Relaxed structures: Si2GeSn

A uniaxial stress strained Si2GeSn along [100]. Positive strain is tensile. Indices refer to the conventional cell of the ordered crystal (Cm). The atoms and the rest of the lattice relaxed, so that the only stress is the imposed one.

Si2GeSn (Cm), relaxed in PBEsol (VASP):
{"group": "Cm", "cell": {"a": 17.714, "b": 4.0, "c": 8.249, "beta": 103.43}, "sites": [["Ge", "2a", 0.0806, 0.5, 0.0171], ["Ge", "2a", 0.0879, 0.5, 0.5671], ["Ge", "2a", 0.2472, 0, 0.401], ["Si", "2a", 0.1665, 0, 0.5985], ["Si", "2a", 0.2582, 0, 0.8524], ["Si", "2a", 0.3274, 0.5, 0.4431], ["Si", "2a", 0.3334, 0.5, 0.8868], ["Si", "2a", 0.4189, 0.5, 0.7042], ["Si", "2a", 0.4961, 0, 0.7429], ["Sn", "2a", 0.0085, 0.5, 0.2575], ["Sn", "2a", 0.1771, 0, 0.077], ["Sn", "2a", 0.3981, 0.5, 0.2024]]}

Si2GeSn (Cm), -1% uniaxial strain along [100], relaxed in PBEsol (VASP):
{"group": "Cm", "cell": {"a": 17.535, "b": 4.015, "c": 8.266, "beta": 103.42}, "sites": [["Ge", "2a", 0.2528, 0.5, 0.5992], ["Ge", "2a", 0.4121, 0, 0.433], ["Ge", "2a", 0.4193, 0, 0.9828], ["Si", "2a", 0.004, 0.5, 0.2569], ["Si", "2a", 0.081, 0, 0.2959], ["Si", "2a", 0.1666, 0, 0.113], ["Si", "2a", 0.1726, 0, 0.5572], ["Si", "2a", 0.2417, 0.5, 0.1475], ["Si", "2a", 0.3337, 0.5, 0.4015], ["Sn", "2a", 0.102, 0, 0.798], ["Sn", "2a", 0.3228, 0.5, 0.9227], ["Sn", "2a", 0.4915, 0, 0.7423]]}

Si2GeSn (Cm), -0.5% uniaxial strain along [100], relaxed in PBEsol (VASP):
{"group": "Cm", "cell": {"a": 17.624, "b": 4.008, "c": 8.258, "beta": 103.43}, "sites": [["Ge", "2a", 0.0807, 0.5, 0.0172], ["Ge", "2a", 0.0879, 0.5, 0.567], ["Ge", "2a", 0.2472, 0, 0.4009], ["Si", "2a", 0.1664, 0, 0.5985], ["Si", "2a", 0.2583, 0, 0.8524], ["Si", "2a", 0.3274, 0.5, 0.443], ["Si", "2a", 0.3334, 0.5, 0.8869], ["Si", "2a", 0.419, 0.5, 0.7041], ["Si", "2a", 0.4961, 0, 0.7431], ["Sn", "2a", 0.0085, 0.5, 0.2576], ["Sn", "2a", 0.1771, 0, 0.0772], ["Sn", "2a", 0.398, 0.5, 0.2022]]}

Si2GeSn (Cm), +0.5% uniaxial strain along [100], relaxed in PBEsol (VASP):
{"group": "Cm", "cell": {"a": 17.801, "b": 3.993, "c": 8.239, "beta": 103.44}, "sites": [["Ge", "2a", 0.0806, 0.5, 0.017], ["Ge", "2a", 0.088, 0.5, 0.5674], ["Ge", "2a", 0.2472, 0, 0.401], ["Si", "2a", 0.1665, 0, 0.5985], ["Si", "2a", 0.2582, 0, 0.8524], ["Si", "2a", 0.3274, 0.5, 0.4431], ["Si", "2a", 0.3334, 0.5, 0.8868], ["Si", "2a", 0.4188, 0.5, 0.7041], ["Si", "2a", 0.4961, 0, 0.7428], ["Sn", "2a", 0.0086, 0.5, 0.2574], ["Sn", "2a", 0.177, 0, 0.0767], ["Sn", "2a", 0.3982, 0.5, 0.2027]]}

Si2GeSn (Cm), +1% uniaxial strain along [100], relaxed in PBEsol (VASP):
{"group": "Cm", "cell": {"a": 17.89, "b": 3.986, "c": 8.229, "beta": 103.45}, "sites": [["Ge", "2a", 0.2528, 0.5, 0.599], ["Ge", "2a", 0.412, 0, 0.4324], ["Ge", "2a", 0.4194, 0, 0.9831], ["Si", "2a", 0.0039, 0.5, 0.2574], ["Si", "2a", 0.0812, 0, 0.2958], ["Si", "2a", 0.1665, 0, 0.1132], ["Si", "2a", 0.1726, 0, 0.5568], ["Si", "2a", 0.2418, 0.5, 0.1475], ["Si", "2a", 0.3334, 0.5, 0.4014], ["Sn", "2a", 0.1017, 0, 0.797], ["Sn", "2a", 0.3231, 0.5, 0.9236], ["Sn", "2a", 0.4913, 0, 0.7426]]}

Si2GeSn (Cm), +1% uniaxial strain along [100], other dimensions held, relaxed in PBEsol (VASP):
{"group": "Cm", "cell": {"a": 17.89, "b": 4.0, "c": 8.254, "beta": 103.57}, "sites": [["Ge", "2a", 0.2528, 0.5, 0.599], ["Ge", "2a", 0.412, 0, 0.4326], ["Ge", "2a", 0.4194, 0, 0.9828], ["Si", "2a", 0.0039, 0.5, 0.2574], ["Si", "2a", 0.0813, 0, 0.2956], ["Si", "2a", 0.1666, 0, 0.1131], ["Si", "2a", 0.1726, 0, 0.557], ["Si", "2a", 0.2418, 0.5, 0.1474], ["Si", "2a", 0.3334, 0.5, 0.4017], ["Sn", "2a", 0.1016, 0, 0.797], ["Sn", "2a", 0.3232, 0.5, 0.9236], ["Sn", "2a", 0.4914, 0, 0.7428]]}
